Relaxed structures: Cd2SnSe2Te

In Cd2SnSe2Te at 1.5 GPa, every Cd atom was replaced by Zn, Hg or Pb. Each began in the structure of Cd2SnSe2Te, and the atoms and the lattice relaxed at 1.5 GPa within its symmetry.

Cd2SnSe2Te (P3m1), at 1.5 GPa, relaxed in PBE (Quantum ESPRESSO):
{"group": "P3m1", "cell": {"a": 4.18, "c": 10.173}, "sites": [["Cd", "1a", 0, 0, 0.9783], ["Cd", "1c", "2/3", "1/3", 0.6698], ["Se", "1a", 0, 0, 0.519], ["Se", "1b", "1/3", "2/3", 0.8281], ["Sn", "1b", "1/3", "2/3", 0.3468], ["Te", "1c", "2/3", "1/3", 0.158]]}

Zn2SnSe2Te (P3m1), at 1.5 GPa, relaxed in PBE (Quantum ESPRESSO) (doubtful):
{"group": "P3m1", "cell": {"a": 4.058, "c": 11.119}, "sites": [["Se", "1a", 0, 0, 0.5716], ["Se", "1b", "1/3", "2/3", 0.8716], ["Sn", "1b", "1/3", "2/3", 0.3286], ["Te", "1c", "2/3", "1/3", 0.1699], ["Zn", "1a", 0, 0, 0.9312], ["Zn", "1c", "2/3", "1/3", 0.6271]]}

Pb2SnSe2Te (P3m1), at 1.5 GPa, relaxed in PBE (Quantum ESPRESSO):
{"group": "P3m1", "cell": {"a": 4.391, "c": 10.757}, "sites": [["Pb", "1a", 0, 0, 0.989], ["Pb", "1c", "2/3", "1/3", 0.664], ["Se", "1a", 0, 0, 0.4991], ["Se", "1b", "1/3", "2/3", 0.826], ["Sn", "1b", "1/3", "2/3", 0.3483], ["Te", "1c", "2/3", "1/3", 0.1736]]}
